Relaxed structures: Ga5As4Sb

In Ga5As4Sb, one Ga atom in 15 (site 2 of 5) was replaced by Al or Pb. All runs used one cell of 30 atoms, in which the atoms and the lattice relaxed.

Ga5As4Sb (Cm), relaxed in r2SCAN (VASP):
{"group": "Cm", "cell": {"a": 7.048, "b": 4.082, "c": 16.809, "beta": 97.98}, "sites": [["As", "2a", 0.0509, 0.5, 0.6525], ["As", "2a", 0.1529, 0, 0.4574], ["As", "2a", 0.3478, 0, 0.0426], ["As", "2a", 0.4494, 0.5, 0.8476], ["Ga", "2a", 0.1, 0.5, 0.8], ["Ga", "2a", 0.2015, 0, 0.605], ["Ga", "2a", 0.3035, 0.5, 0.4099], ["Ga", "2a", 0.3952, 0, 0.1892], ["Ga", "2a", 0.4983, 0.5, 0.9951], ["Sb", "2a", 0.2505, 0.5, 0.2508]]}

Al substituting for Ga (site 2 of 5) in Ga5As4Sb (Cm), 1 in 15, relaxed in r2SCAN (VASP):
30
Lattice="0.0037 7.0602 -0.0004 -6.1087 3.5269 -0.0009 -2.0344 1.1746 16.6311" pbc="T T T"
As -4.072 2.351 0.712
As -6.107 5.88 0.711
As -2.033 5.882 0.712
Ga -4.074 2.352 3.152
Ga -6.109 5.881 3.151
Ga -2.034 5.882 3.152
Sb -2.034 1.174 4.167
Sb -4.069 4.703 4.166
Sb -6.103 8.232 4.167
Ga -2.035 1.174 6.811
Ga -4.07 4.704 6.811
Ga -6.106 8.233 6.811
As -6.106 3.527 7.604
As -2.033 3.527 7.605
As -4.069 7.058 7.604
Ga -6.109 3.527 10.058
Ga -2.035 3.529 10.059
Ga -4.07 7.058 10.059
As -4.073 2.351 10.851
As -6.107 5.88 10.851
As -2.034 5.882 10.853
Ga -4.072 2.35 13.306
Ga -6.106 5.88 13.306
Al -2.033 5.882 13.306
As -4.068 4.704 14.094
As -6.106 8.233 14.095
As -2.031 8.233 14.094
Ga -2.034 1.176 16.551
Ga -4.071 4.703 16.551
Ga -6.103 8.232 16.552

Al substituting for Ga (site 2 of 5) in Ga5As4Sb (Cm), 1 in 15, relaxed in PBEsol (GPAW):
30
Lattice="0.007 7.0818 -0.0011 -6.1225 3.5348 -0.0023 -2.0362 1.1756 16.7096" pbc="T T T"
As -4.08 2.356 0.711
As -6.119 5.894 0.71
As -2.035 5.899 0.711
Ga -4.085 2.359 3.161
Ga -6.124 5.897 3.16
Ga -2.04 5.902 3.161
Sb -2.039 1.177 4.2
Sb -4.077 4.716 4.199
Sb -6.115 8.255 4.197
Ga -2.038 1.176 6.849
Ga -4.076 4.715 6.847
Ga -6.115 8.254 6.846
As -6.118 3.533 7.638
As -2.034 3.536 7.639
As -4.073 7.076 7.637
Ga -2.037 3.539 10.108
Ga -4.075 7.076 10.107
Ga -6.115 10.615 10.106
As -4.079 2.355 10.899
As -6.118 5.894 10.898
As -2.034 5.898 10.904
Ga -4.078 2.354 13.365
Ga -6.116 5.893 13.364
Al -2.032 5.897 13.365
As -4.071 4.716 14.157
As -6.116 8.255 14.157
As -2.029 8.254 14.157
Ga -2.036 1.177 16.626
Ga -4.076 4.714 16.625
Ga -6.112 8.253 16.624

Pb substituting for Ga (site 2 of 5) in Ga5As4Sb (Cm), 1 in 15, relaxed in r2SCAN (VASP) (doubtful):
30
Lattice="-0.0003 7.1594 -0.0001 -6.2006 3.5799 -0.0002 -2.0664 1.193 16.6969" pbc="T T T"
As -6.203 5.992 0.749
As -2.046 5.954 0.738
As -4.158 9.535 0.749
Ga -6.201 5.981 3.204
Ga -2.054 5.959 3.187
Ga -4.147 9.539 3.204
Sb -4.13 4.776 4.164
Sb -2.068 8.348 4.164
Sb -6.205 8.355 4.202
Ga -4.126 4.775 6.821
Ga -2.065 8.344 6.821
Ga -6.205 8.355 6.846
As -6.189 3.588 7.592
As -2.068 3.566 7.592
As -4.138 7.162 7.591
Ga -4.155 7.172 10.05
Ga -6.177 3.596 10.05
Ga -2.069 3.551 10.05
As -2.066 5.965 10.691
As -6.201 5.969 10.857
As -4.136 9.545 10.857
Ga -4.134 2.386 13.316
Ga -6.2 5.967 13.316
Pb -2.065 5.965 13.418
As -2.066 1.438 14.223
As -4.346 4.65 14.223
As -5.988 8.23 14.226
Ga -2.066 1.233 16.69
Ga -4.168 4.753 16.69
Ga -6.17 8.335 16.693

Pb substituting for Ga (site 2 of 5) in Ga5As4Sb (Cm), 1 in 15, relaxed in PBEsol (GPAW):
30
Lattice="-0.0014 7.1699 -0.0001 -6.2113 3.5861 -0.0003 -2.0698 1.195 16.7166" pbc="T T T"
Ga -4.115 7.155 0
As -2.052 5.964 0.743
As -6.214 6 0.751
As -4.164 9.55 0.751
Ga -6.214 5.991 3.217
Ga -2.06 5.969 3.204
Ga -4.157 9.555 3.217
Sb -4.14 4.784 4.173
Sb -6.218 8.369 4.213
Sb -2.074 8.362 4.173
Ga -4.132 4.781 6.822
Ga -6.215 8.368 6.849
Ga -2.067 8.357 6.822
As -6.201 3.593 7.594
As -2.071 3.573 7.594
As -4.142 7.171 7.593
Ga -6.188 3.603 10.062
Ga -2.074 3.557 10.062
Ga -4.162 7.183 10.061
As -2.07 5.974 10.709
As -6.213 5.979 10.862
As -4.145 9.56 10.862
Ga -4.139 2.39 13.329
Ga -6.211 5.975 13.329
Pb -2.068 5.973 13.429
As -2.07 1.421 14.239
As -4.337 4.667 14.239
As -6.013 8.251 14.242
Ga -2.07 1.23 16.713
Ga -4.171 4.763 16.713
